Relaxed structures: Y2ScNiCu2Al3

One point defect at a time was put into Y2ScNiCu2Al3: Cu vacancy; Sc-on-Y antisite; Al interstitial. The perfect cell has 36 atoms. Its lattice was held, and the atoms relaxed.

Y2ScNiCu2Al3 (Amm2), relaxed in r2SCAN:
{"group": "Amm2", "cell": {"a": 3.854, "b": 12.109, "c": 6.93}, "sites": [["Al", "2b", 0.5, 0, 0.971], ["Al", "4e", 0.5, 0.1135, 0.3289], ["Cu", "4e", 0.5, 0.1579, 0.7035], ["Ni", "2a", 0, 0, 0.2164], ["Sc", "2a", 0, 0, 0.6136], ["Y", "4d", 0, 0.2061, 0.0001]]}

Y2ScNiCu2Al3 (Amm2), relaxed in PBEsol:
{"group": "Amm2", "cell": {"a": 3.821, "b": 12.022, "c": 6.883}, "sites": [["Al", "2b", 0.5, 0, 0.9684], ["Al", "4e", 0.5, 0.1151, 0.3297], ["Cu", "4e", 0.5, 0.1589, 0.7038], ["Ni", "2a", 0, 0, 0.2158], ["Sc", "2a", 0, 0, 0.614], ["Y", "4d", 0, 0.206, 0.0003]]}

A neutral Cu vacancy in Y2ScNiCu2Al3 (Amm2), 36-atom cell, relaxed in r2SCAN:
35
Lattice="7.7081 0 0 3.854 0 6.9301 0 -12.1087 0" pbc="T T T"
Y 3.875 -2.496 0.013
Y 7.687 -2.496 0.013
Sc 3.87 -6.063 0.815
Sc 7.692 -6.063 0.815
Cu 1.927 -7.995 1.423
Cu 5.781 -8.028 1.404
Cu 1.927 -4.146 1.426
Cu 5.781 -4.148 1.429
Ni 3.856 -12.091 1.501
Ni 7.707 -12.091 1.501
Al 5.781 -10.721 2.119
Al 1.927 -10.717 2.269
Al 1.927 -1.381 2.304
Al 5.781 -1.347 2.295
Al 1.927 -6.081 3.261
Al 5.781 -6.068 3.277
Y 3.88 -8.572 3.474
Y 7.682 -8.572 3.474
Y 3.852 -3.568 3.483
Y 7.71 -3.568 3.483
Sc 3.869 -12.094 4.242
Sc 7.693 -12.094 4.242
Cu 9.635 -10.191 4.85
Cu 5.781 -1.89 4.889
Cu 9.635 -1.89 4.866
Ni 3.846 -6.063 4.971
Ni 7.717 -6.063 4.971
Al 9.635 -7.456 5.74
Al 5.781 -7.323 5.787
Al 9.635 -4.692 5.755
Al 5.781 -4.648 5.768
Al 9.635 -12.086 6.681
Al 5.781 -0.075 6.811
Y 3.898 -9.608 6.862
Y 7.665 -9.608 6.862

A neutral Cu vacancy in Y2ScNiCu2Al3 (Amm2), 36-atom cell, relaxed in PBEsol:
35
Lattice="7.6412 0 0 3.8206 0 6.8835 0 -12.0217 0" pbc="T T T"
Y 3.84 -2.475 0.014
Y 7.622 -2.475 0.014
Sc 3.834 -6.019 0.81
Sc 7.628 -6.019 0.81
Cu 1.91 -7.95 1.418
Cu 5.731 -7.975 1.398
Cu 1.91 -4.102 1.418
Cu 5.731 -4.104 1.42
Ni 3.821 -12.008 1.488
Ni 7.641 -12.008 1.488
Al 5.731 -10.628 2.124
Al 1.91 -10.62 2.26
Al 1.91 -1.389 2.29
Al 5.731 -1.362 2.284
Al 1.91 -6.038 3.222
Al 5.731 -6.025 3.236
Y 3.849 -8.509 3.457
Y 7.613 -8.509 3.457
Y 3.819 -3.544 3.46
Y 7.643 -3.544 3.46
Sc 3.838 -12.007 4.214
Sc 7.624 -12.007 4.214
Cu 9.551 -10.106 4.822
Cu 9.551 -1.888 4.836
Ni 3.812 -6.016 4.933
Ni 7.65 -6.016 4.933
Cu 5.731 -1.889 4.856
Al 9.551 -7.42 5.708
Al 5.731 -4.599 5.733
Al 9.551 -4.636 5.721
Al 5.731 -7.29 5.755
Al 9.551 -11.999 6.624
Al 5.731 -0.065 6.736
Y 3.865 -9.542 6.818
Y 7.597 -9.542 6.818

A neutral Sc-on-Y antisite in Y2ScNiCu2Al3 (Amm2), 36-atom cell, relaxed in r2SCAN:
36
Lattice="7.7081 0 0 3.854 0 6.9301 0 -12.1087 0" pbc="T T T"
Y 7.708 -9.618 0.002
Y 7.708 -2.52 0.028
Sc 3.854 -6.04 0.781
Sc 7.708 -6.015 0.807
Cu 1.922 -7.944 1.406
Cu 5.786 -7.944 1.406
Ni 3.854 -12.081 1.468
Cu 2.018 -4.105 1.461
Cu 5.69 -4.105 1.461
Ni 7.708 -0.05 1.52
Al 1.915 -10.757 2.28
Al 5.793 -10.757 2.28
Al 1.995 -1.419 2.287
Al 5.713 -1.419 2.287
Al 1.956 -6.022 3.263
Al 5.752 -6.022 3.263
Y 3.854 -8.555 3.458
Y 7.708 -8.526 3.469
Sc 3.854 -3.621 3.506
Y 7.708 -3.544 3.456
Sc 3.854 -0.014 4.247
Sc 7.708 -0.043 4.249
Cu 5.788 -10.204 4.868
Cu 9.628 -10.204 4.868
Cu 5.687 -1.974 4.852
Cu 9.73 -1.974 4.852
Ni 3.854 -6.002 4.951
Ni 7.708 -6.029 4.96
Al 5.767 -7.404 5.742
Al 9.649 -7.404 5.742
Al 5.767 -4.648 5.728
Al 9.649 -4.648 5.728
Al 5.773 -0.015 6.726
Al 9.643 -0.015 6.726
Y 7.708 -9.605 6.924
Y 7.708 -2.491 6.907

A neutral Sc-on-Y antisite in Y2ScNiCu2Al3 (Amm2), 36-atom cell, relaxed in PBEsol:
36
Lattice="7.6412 0 0 3.8206 0 6.8835 0 -12.0217 0" pbc="T T T"
Y 7.641 -9.55 0.002
Y 7.641 -2.502 0.034
Sc 3.821 -5.999 0.777
Sc 7.641 -5.975 0.801
Cu 1.905 -7.903 1.399
Cu 5.736 -7.903 1.399
Cu 1.999 -4.069 1.448
Cu 5.642 -4.069 1.448
Ni 3.821 -11.991 1.453
Ni 7.641 -0.052 1.509
Al 1.896 -10.657 2.27
Al 5.745 -10.657 2.27
Al 1.981 -1.426 2.278
Al 5.66 -1.426 2.278
Al 1.936 -5.98 3.224
Al 5.705 -5.98 3.224
Y 3.821 -8.493 3.435
Y 7.641 -8.463 3.447
Y 7.641 -3.518 3.433
Sc 3.821 -3.596 3.484
Sc 3.821 -0.01 4.22
Sc 7.641 -0.042 4.225
Cu 5.738 -10.117 4.838
Cu 9.544 -10.117 4.838
Cu 5.637 -1.964 4.823
Cu 9.645 -1.964 4.823
Ni 3.821 -5.961 4.913
Ni 7.641 -5.988 4.923
Al 5.717 -7.373 5.709
Al 9.565 -7.373 5.709
Al 5.719 -4.598 5.698
Al 9.563 -4.598 5.698
Al 5.719 -0.015 6.662
Al 9.563 -0.015 6.662
Y 7.641 -9.538 6.879
Y 7.641 -2.468 6.858

A neutral Al interstitial in Y2ScNiCu2Al3 (Amm2), 36-atom cell, relaxed in r2SCAN:
37
Lattice="7.7081 0 0 3.854 0 6.9301 0 -12.1087 0" pbc="T T T"
Y 0.012 -10.014 0.023
Y 3.735 -9.694 0.047
Y 3.826 -2.556 0.014
Y 7.648 -2.464 0.058
Sc 3.697 -6.016 0.828
Sc 7.743 -5.659 1.208
Cu 1.815 -7.951 1.383
Al 5.758 -7.951 1.358
Cu 5.642 -4.105 1.498
Cu 1.978 -4.013 1.507
Ni 7.656 -0.09 1.599
Ni 3.811 -0.04 1.57
Al 1.904 -10.805 2.345
Al 5.712 -10.762 2.321
Al 1.907 -1.424 2.325
Al 5.708 -1.425 2.326
Al 1.92 -6.022 3.341
Al 5.697 -6.031 3.314
Y 7.722 -8.611 3.404
Y 3.752 -8.581 3.525
Y 3.806 -3.53 3.562
Y 7.663 -3.475 3.563
Sc 3.816 -0.026 4.285
Sc 7.654 -0.022 4.27
Cu 5.786 -10.226 4.868
Cu 9.535 -10.236 4.938
Ni 3.813 -6.004 4.919
Ni 7.642 -5.962 4.937
Cu 5.729 -1.922 4.934
Cu 9.596 -1.891 4.932
Al 5.878 -7.49 5.646
Al 9.366 -7.491 5.661
Al 5.69 -4.677 5.821
Al 9.628 -4.736 5.86
Cu 3.764 -7.531 6.701
Al 5.829 -0.117 6.768
Al 9.499 -0.063 6.777

A neutral Al interstitial in Y2ScNiCu2Al3 (Amm2), 36-atom cell, relaxed in PBEsol:
37
Lattice="7.6412 0 0 3.8206 0 6.8835 0 -12.0217 0" pbc="T T T"
Y 0.013 -9.944 0.02
Y 3.792 -2.535 0.013
Y 3.703 -9.637 0.055
Y 7.582 -2.446 0.058
Sc 3.665 -5.972 0.821
Sc 7.669 -5.607 1.205
Cu 1.81 -7.906 1.379
Al 5.7 -7.901 1.352
Cu 5.587 -4.063 1.491
Cu 1.964 -3.979 1.498
Ni 7.59 -0.09 1.584
Ni 3.777 -0.041 1.559
Al 1.886 -10.705 2.338
Al 5.664 -10.671 2.315
Al 1.891 -1.426 2.316
Al 5.658 -1.432 2.316
Al 1.908 -5.983 3.298
Al 5.641 -5.984 3.28
Y 7.655 -8.545 3.371
Y 3.72 -8.518 3.511
Y 3.771 -3.503 3.541
Y 7.598 -3.451 3.538
Sc 7.589 -0.025 4.243
Sc 3.783 -0.025 4.264
Cu 5.744 -10.146 4.841
Cu 9.444 -10.152 4.907
Ni 3.78 -5.956 4.884
Ni 7.576 -5.91 4.892
Cu 5.678 -1.922 4.902
Cu 9.513 -1.895 4.901
Al 5.846 -7.462 5.61
Al 9.27 -7.46 5.62
Al 9.544 -4.682 5.825
Al 5.639 -4.626 5.788
Cu 3.736 -7.473 6.659
Al 5.777 -0.117 6.705
Al 9.418 -0.064 6.715
